Relaxed structures: YCrO3

Biaxial strain was applied to YCrO3 in the (100) plane. Positive strain is tensile. Indices refer to the conventional cell of the ordered crystal (Pnma). The atoms and the rest of the lattice relaxed, so that the only stress is the imposed one.

YCrO3 (Pnma), spin-polarized, not the ground state, relaxed in r2SCAN (VASP):
{"group": "Pnma", "cell": {"a": 5.548, "b": 7.552, "c": 5.246}, "sites": [["Cr", "4a", 0, 0, 0], ["O", "4c", 0.0373, 0.75, 0.1084], ["O", "8d", 0.1974, 0.5554, 0.6925], ["Y", "4c", 0.0685, 0.25, 0.4815]]}

YCrO3 (Pnma), -2% biaxial strain in the (100) plane, spin-polarized, not the ground state, relaxed in r2SCAN (VASP):
{"group": "Pnma", "cell": {"a": 5.647, "b": 7.401, "c": 5.141}, "sites": [["Cr", "4a", 0, 0, 0], ["O", "4c", 0.0391, 0.75, 0.1099], ["O", "8d", 0.1959, 0.5543, 0.6874], ["Y", "4c", 0.0752, 0.25, 0.4792]]}

YCrO3 (Pnma), -2% biaxial strain in the (100) plane, spin-polarized, not the ground state, relaxed in PBE (VASP):
{"group": "Pnma", "cell": {"a": 5.681, "b": 7.44, "c": 5.162}, "sites": [["Cr", "4a", 0, 0, 0], ["O", "4c", 0.0401, 0.75, 0.1113], ["O", "8d", 0.1956, 0.555, 0.6871], ["Y", "4c", 0.076, 0.25, 0.4786]]}

YCrO3 (Pnma), -1% biaxial strain in the (100) plane, spin-polarized, not the ground state, relaxed in r2SCAN (VASP):
{"group": "Pnma", "cell": {"a": 5.597, "b": 7.477, "c": 5.194}, "sites": [["Cr", "4a", 0, 0, 0], ["O", "4c", 0.0382, 0.75, 0.109], ["O", "8d", 0.1966, 0.5548, 0.69], ["Y", "4c", 0.0719, 0.25, 0.4805]]}

YCrO3 (Pnma), -1% biaxial strain in the (100) plane, spin-polarized, not the ground state, relaxed in PBE (VASP):
{"group": "Pnma", "cell": {"a": 5.631, "b": 7.515, "c": 5.215}, "sites": [["Cr", "4a", 0, 0, 0], ["O", "4c", 0.0393, 0.75, 0.1108], ["O", "8d", 0.1964, 0.5557, 0.6897], ["Y", "4c", 0.0728, 0.25, 0.4797]]}

YCrO3 (Pnma), +1% biaxial strain in the (100) plane, spin-polarized, not the ground state, relaxed in r2SCAN (VASP):
{"group": "Pnma", "cell": {"a": 5.499, "b": 7.628, "c": 5.299}, "sites": [["Cr", "4a", 0, 0, 0], ["O", "4c", 0.0365, 0.75, 0.108], ["O", "8d", 0.1982, 0.5561, 0.6949], ["Y", "4c", 0.065, 0.25, 0.4825]]}

YCrO3 (Pnma), +1% biaxial strain in the (100) plane, spin-polarized, not the ground state, relaxed in PBE (VASP):
{"group": "Pnma", "cell": {"a": 5.533, "b": 7.667, "c": 5.32}, "sites": [["Cr", "4a", 0, 0, 0], ["O", "4c", 0.038, 0.75, 0.1102], ["O", "8d", 0.1982, 0.5573, 0.6949], ["Y", "4c", 0.066, 0.25, 0.4814]]}

YCrO3 (Pnma), +2% biaxial strain in the (100) plane, spin-polarized, not the ground state, relaxed in r2SCAN (VASP):
{"group": "Pnma", "cell": {"a": 5.45, "b": 7.704, "c": 5.351}, "sites": [["Cr", "4a", 0, 0, 0], ["O", "4c", 0.0358, 0.75, 0.1077], ["O", "8d", 0.1991, 0.5569, 0.6974], ["Y", "4c", 0.0614, 0.25, 0.4832]]}

YCrO3 (Pnma), +2% biaxial strain in the (100) plane, spin-polarized, not the ground state, relaxed in PBE (VASP):
{"group": "Pnma", "cell": {"a": 5.484, "b": 7.743, "c": 5.373}, "sites": [["Cr", "4a", 0, 0, 0], ["O", "4c", 0.0375, 0.75, 0.1101], ["O", "8d", 0.1992, 0.5582, 0.6974], ["Y", "4c", 0.0626, 0.25, 0.4821]]}

YCrO3 (Pnma), +2% biaxial strain in the (100) plane, other dimensions held, spin-polarized, not the ground state, relaxed in r2SCAN (VASP):
{"group": "Pnma", "cell": {"a": 5.548, "b": 7.704, "c": 5.351}, "sites": [["Cr", "4a", 0, 0, 0], ["O", "4c", 0.0387, 0.75, 0.1091], ["O", "8d", 0.1989, 0.5571, 0.6963], ["Y", "4c", 0.0646, 0.25, 0.4821]]}

YCrO3 (Pnma), +2% biaxial strain in the (100) plane, other dimensions held, spin-polarized, not the ground state, relaxed in PBE (VASP):
{"group": "Pnma", "cell": {"a": 5.582, "b": 7.743, "c": 5.373}, "sites": [["Cr", "4a", 0, 0, 0], ["O", "4c", 0.0403, 0.75, 0.1116], ["O", "8d", 0.1991, 0.5585, 0.6965], ["Y", "4c", 0.0655, 0.25, 0.4809]]}
